Y2BiTaO7 (Imma)

The starting structure is that of Tb2Ti2O7 (Fd-3m), with Ti replaced by equal parts of Bi and Ta and Tb replaced by Y in one ordered arrangement.

We optimised the atoms and lattice with plane-wave PBE in Quantum ESPRESSO, keeping the symmetry. We then ran the hybrid HSE06 (VASP) on the result. For comparison we relaxed it with the machine-learned potential MACE-MPA-0.

Computing times, on virtual CPUs of a shared server
Method | k-points | One run
PBE (Quantum ESPRESSO) | 4×4×4 | 4.1 min on 16 CPUs
HSE06 (VASP) | 2×2×2 | not given
MACE-MPA-0 | n/a | under 1 s on 1 CPU
One run is the wall time to compute the 22-atom cell from scratch, at fixed geometry with those k-points, plus any analysis of its bands, orbitals and charges, which differs between methods.

A machine-learned potential finds that this structure, once disturbed, distorts and gains at least 25 meV per atom. Spin-orbit coupling is left out of the properties listed below, though the crystal holds Bi. In PBE, the valence edge lies off the points of symmetry and was only roughly located, which at times puts the hole mass 10% or more off.

Property | Method and value
Band gap (eV) | PBE gives 2.19, HSE06 gives 3.16
Formation energy (eV/atom) | PBE gives −2.801, MACE-MPA-0 gives −2.986
Volume per atom (Å³) | PBE gives 14.11, MACE-MPA-0 gives 14.24
Bulk modulus (GPa) | MACE-MPA-0 gives 152
Harmonic-mean electron mass (m_e) | PBE gives 0.770
Harmonic-mean hole mass (m_e) | PBE gives 2.55

In PBE the gap is nearly direct; the valence edge is mainly O p.

At 0 K, MACE-MPA-0 finds it unstable, with imaginary vibration at the zone centre (down to 96i cm⁻¹).

data_Y2BiTaO7
_symmetry_space_group_name_H-M 'Imma'
_symmetry_Int_Tables_number 74
_cell_length_a 7.473
_cell_length_b 7.666
_cell_length_c 10.836
_cell_angle_alpha 90
_cell_angle_beta 90
_cell_angle_gamma 90
loop_
_atom_site_label
_atom_site_fract_x
_atom_site_fract_y
_atom_site_fract_z
O1 0 0.75 0.1358
O2 0 0.25 0.4798
O3 0 0.25 0.122
O4 0.198 0.0123 0.6248
Y1 0.25 0.25 0.75
Y2 0 0 0
Ta1 0 0 0.5
Bi1 0.25 0.25 0.25

Ta has 6 O at 1.93 to 2.01 Å; Bi has 6 O at 2.33 to 2.46 Å.